Relaxed structures: TaMo3S7Te

Shear strain was applied to TaMo3S7Te between [11-20] and [1-100]. The strain is the decrease of the right angle between them, in hundredths of a radian. Indices refer to the conventional cell of the ordered crystal (P3m1). Only the atoms relaxed in the strained cells.

TaMo3S7Te (P3m1), relaxed in rev-vdW-DF2 (Quantum ESPRESSO):
{"group": "P3m1", "cell": {"a": 3.253, "c": 24.879}, "sites": [["Mo", "1a", 0, 0, 0.6275], ["Mo", "1c", "2/3", "1/3", 0.3876], ["Mo", "1c", "2/3", "1/3", 0.8725], ["S", "1a", 0, 0, 0.4476], ["S", "1a", 0, 0, 0.8106], ["S", "1a", 0, 0, 0.9344], ["S", "1c", "2/3", "1/3", 0.0551], ["S", "1c", "2/3", "1/3", 0.1828], ["S", "1c", "2/3", "1/3", 0.5656], ["S", "1c", "2/3", "1/3", 0.6894], ["Ta", "1a", 0, 0, 0.1188], ["Te", "1a", 0, 0, 0.3081]]}

TaMo3S7Te (P3m1), +2.25% shear strain between [11-20] and [1-100], relaxed in r2SCAN+D3(BJ) (VASP):
12
Lattice="1.6577 2.8346 0 1.5943 -2.798 0 0 0 -24.8782" pbc="T T T"
S 0.014 -0.001 -23.231
Mo 1.645 0.957 -21.703
S 0.014 -0.001 -20.176
S 1.624 0.958 -17.14
Mo 3.246 0.037 -15.612
S 1.624 0.958 -14.087
S 0.011 0 -11.126
Mo 1.637 0.957 -9.645
Te 0.009 0 -7.7
S 1.625 0.957 -4.525
Ta 3.249 0.036 -2.947
S 1.625 0.957 -1.378

TaMo3S7Te (P3m1), +2.25% shear strain between [11-20] and [1-100], relaxed in rev-vdW-DF2 (Quantum ESPRESSO):
12
Lattice="1.6584 2.8358 0 1.595 -2.7992 0 0 0 -24.8843" pbc="T T T"
S 0.012 0 -23.252
Mo 1.643 0.957 -21.711
S 0.013 0 -20.171
S 1.626 0.958 -17.156
Mo 3.249 0.037 -15.615
S 1.626 0.958 -14.077
S 0.011 0 -11.135
Mo 1.638 0.958 -9.644
Te 0.01 0 -7.666
S 1.626 0.957 -4.55
Ta 3.251 0.036 -2.957
S 1.626 0.957 -1.372

TaMo3S7Te (P3m1), +4.5% shear strain between [11-20] and [1-100], relaxed in r2SCAN+D3(BJ) (VASP):
12
Lattice="1.6894 2.8529 0 1.5626 -2.7797 0 0 0 -24.8782" pbc="T T T"
S 0.033 -0.002 -23.23
Mo 1.668 0.974 -21.702
S 0.033 -0.002 -20.176
S 1.621 0.979 -17.14
Mo 3.239 0.076 -15.612
S 1.622 0.979 -14.088
S 0.016 0 -11.125
Mo 1.644 0.976 -9.645
Te 0.013 0 -7.701
S 1.626 0.974 -4.524
Ta 3.247 0.071 -2.947
S 1.625 0.974 -1.378

TaMo3S7Te (P3m1), +4.5% shear strain between [11-20] and [1-100], relaxed in rev-vdW-DF2 (Quantum ESPRESSO):
12
Lattice="1.6901 2.8541 0 1.5633 -2.7809 0 0 0 -24.8843" pbc="T T T"
S 0.027 -0.002 -23.254
Mo 1.661 0.975 -21.713
S 0.027 -0.002 -20.174
S 1.624 0.977 -17.157
Mo 3.244 0.073 -15.616
S 1.625 0.977 -14.078
S 0.021 0 -11.133
Mo 1.648 0.977 -9.641
Te 0.02 0.001 -7.66
S 1.625 0.977 -4.549
Ta 3.249 0.074 -2.956
S 1.624 0.977 -1.372

TaMo3S7Te (P3m1), +6.75% shear strain between [11-20] and [1-100], relaxed in r2SCAN+D3(BJ) (VASP):
12
Lattice="1.721 2.8712 0 1.5309 -2.7614 0 0 0 -24.8782" pbc="T T T"
S 0.039 -0.005 -23.23
Mo 1.678 0.991 -21.703
S 0.039 -0.005 -20.177
S 1.622 0.998 -17.141
Mo 3.236 0.111 -15.614
S 1.623 0.998 -14.09
S 0.033 -0.001 -11.123
Mo 1.662 0.994 -9.642
Te 0.029 0 -7.697
S 1.624 0.995 -4.526
Ta 3.243 0.111 -2.948
S 1.623 0.995 -1.38

TaMo3S7Te (P3m1), +6.75% shear strain between [11-20] and [1-100], relaxed in rev-vdW-DF2 (Quantum ESPRESSO):
12
Lattice="1.7218 2.8724 0 1.5316 -2.7626 0 0 0 -24.8843" pbc="T T T"
S 0.038 -0.005 -23.255
Mo 1.676 0.992 -21.715
S 0.039 -0.005 -20.176
S 1.623 0.997 -17.162
Mo 3.239 0.11 -15.621
S 1.623 0.997 -14.084
S 0.033 -0.001 -11.129
Mo 1.661 0.995 -9.635
Te 0.032 0 -7.651
S 1.625 0.996 -4.55
Ta 3.247 0.112 -2.956
S 1.623 0.996 -1.373
